Relaxed structures: MgCr2O4

One point defect at a time was put into MgCr2O4: Mg vacancy; Cr-on-Mg antisite; Cr vacancy. The perfect cell has 28 atoms. Its lattice was held, and the atoms relaxed.

MgCr2O4 (I41/amd), spin-polarized, relaxed in PBE (VASP):
{"group": "I4_1/amd", "origin": 2, "cell": {"a": 5.977, "c": 8.264}, "sites": [["Cr", "8c", 0, 0, 0], ["Mg", "4b", 0, 0.25, 0.375], ["O", "16h", 0, 0.0256, 0.7573]]}

A neutral Mg vacancy in MgCr2O4 (I41/amd), 28-atom cell, spin-polarized, relaxed in PBE (VASP):
{"group": "P-4m2", "cell": {"a": 5.977, "c": 8.264}, "sites": [["Cr", "4j", 0, 0.2491, 0.6273], ["Cr", "4k", 0.2436, 0.5, 0.8763], ["Mg", "1c", 0.5, 0.5, 0.5], ["Mg", "2g", 0, 0.5, 0.2431], ["O", "4j", 0, 0.224, 0.3824], ["O", "4j", 0, 0.2907, 0.8623], ["O", "4k", 0.2249, 0.5, 0.6326], ["O", "4k", 0.2779, 0.5, 0.1153]]}

A neutral Cr-on-Mg antisite in MgCr2O4 (I41/amd), 28-atom cell, spin-polarized, relaxed in PBE (VASP):
28
Lattice="0 4.2262 -4.2262 0 4.2262 4.2262 8.2637 0 0" pbc="T T T"
O 5.103 3.278 -3.278
Cr 3.092 3.17 -3.17
O 1.062 3.049 -3.049
Mg 6.203 2.113 -2.113
O 1.062 1.178 -1.178
O 3.034 3.06 -1.167
O 5.227 5.392 -1.166
Cr 3.092 1.056 -1.056
Cr 1.022 3.169 -1.057
Cr 7.235 5.278 -1.052
O 7.285 3.276 -0.95
O 5.103 0.948 -0.948
O 0.975 5.173 -0.947
Cr 8.219 0 0
Mg 4.126 4.226 0
O 0.975 3.279 0.947
O 3.177 0.951 0.951
O 7.285 5.176 0.95
Cr 5.175 1.057 1.057
Cr 7.235 3.174 1.052
Cr 1.022 5.283 1.057
O 7.22 1.186 1.186
O 5.227 3.06 1.166
O 3.034 5.393 1.167
Mg 2.06 2.113 2.113
O 7.22 3.04 3.04
Cr 5.175 3.169 3.169
O 3.177 3.275 3.275

A neutral Cr vacancy in MgCr2O4 (I41/amd), 28-atom cell, spin-polarized, relaxed in PBE (VASP):
27
Lattice="0 4.2262 -4.2262 0 4.2262 4.2262 8.2637 0 0" pbc="T T T"
Cr 5.151 5.261 -3.178
O 0.875 2.959 -2.93
Mg 6.206 2.141 -2.138
Cr 1.087 3.16 -1.109
Cr 7.223 5.281 -1.056
O 5.197 5.386 -1.15
O 5.093 0.981 -0.976
O 2.92 3.016 -0.994
O 0.985 5.175 -0.961
Cr 5.096 7.401 -1.003
O 7.293 3.282 -0.927
Mg 8.24 8.42 0.027
Mg 4.086 4.218 0.05
O 3.235 1.101 0.828
O 5.308 7.602 0.819
O 0.931 3.277 0.916
O 7.272 5.155 0.939
Cr 7.223 3.167 1.058
Cr 1.032 5.3 1.067
O 7.174 1.18 1.176
O 5.252 3.058 1.2
O 2.948 5.234 1.287
Mg 2.097 2.117 2.065
O 7.153 3.053 3.042
O 3.263 3.319 3.11
O 1.09 5.354 3.091
Cr 3.091 5.281 3.171
